CoAuAgIn (F-43m)

This crystal was derived from PdAuAgIn (F-43m; itself made from Pd2AuIn by substitution) by replacing Pd by Co.

How was it computed?
We optimised the atoms and lattice with plane-wave r2SCAN in VASP, keeping the symmetry. For comparison we relaxed it with PBEsol (GPAW) and the machine-learned potential MACE-MPA-0.

Computing times, on virtual CPUs of a shared Intel Xeon server
Method | k-points | One run
r2SCAN (VASP) | 10×10×10 | not given
r2SCAN (GPAW) | 10×10×10 | 2.1 min on 8 CPUs
PBEsol (GPAW) | 10×10×10 | 2.5 min on 2 CPUs
LAK (VASP) | 10×10×10 | not given
MACE-MPA-0 | n/a | under 1 s on 1 CPU
One run is the wall time to compute the 4-atom cell from scratch, at fixed geometry with those k-points, plus any analysis of its bands, orbitals and charges, which differs between methods.

A machine-learned potential finds that this structure, once disturbed, distorts and gains at least 12 meV per atom. r2SCAN tends to overstate a metal's moments. The Fermi velocity is from interpolated bands, which at times puts it 10 to 20% too low. The density of states is a broadened average over interpolated bands, and can be 20% or more from the value at the Fermi level itself. Bulk CoAuAgIn was computed with parallel spins. At its relaxed geometry under PBEsol, the lower of two antiparallel starts ends about 45 meV per magnetic atom lower, so the moment, gap and stability given are not the ground state's. That test may not hold for r2SCAN, which finds much larger moments.

Where are the atoms?
The crystal is cubic (F-43m). Its primitive cell in POSCAR format:
CoAuAgIn
1.0
0 3.2408 3.2408
3.2408 0 3.2408
3.2408 3.2408 0
Co Ag In Au
1 1 1 1
Direct
0.25 0.25 0.25
0.75 0.75 0.75
0 0 0
0.5 0.5 0.5

What is known of its stability?
At 0 K, MACE-MPA-0 finds almost no stiffness against one strain. In r2SCAN it is unstable against its elements.

What does the calculation predict?
Property | r2SCAN | PBEsol | MACE-MPA-0
Formation energy (eV/atom) | 0.086 | 0.134 | 0.155
Spin moment per atom (μB) | 0.47 | 0.23 | n/a
Volume per atom (Å³) | 17.02 | 16.03 | 16.96
Density of states at E_F (states/eV per atom) | 0.36 | 0.97 | n/a
Mean Fermi velocity (10⁵ m/s) | 9.7 | 3.3 | n/a

It has no band gap in r2SCAN. BLYP in the program VASP disagrees on the volume per atom, giving 18.41 Å³.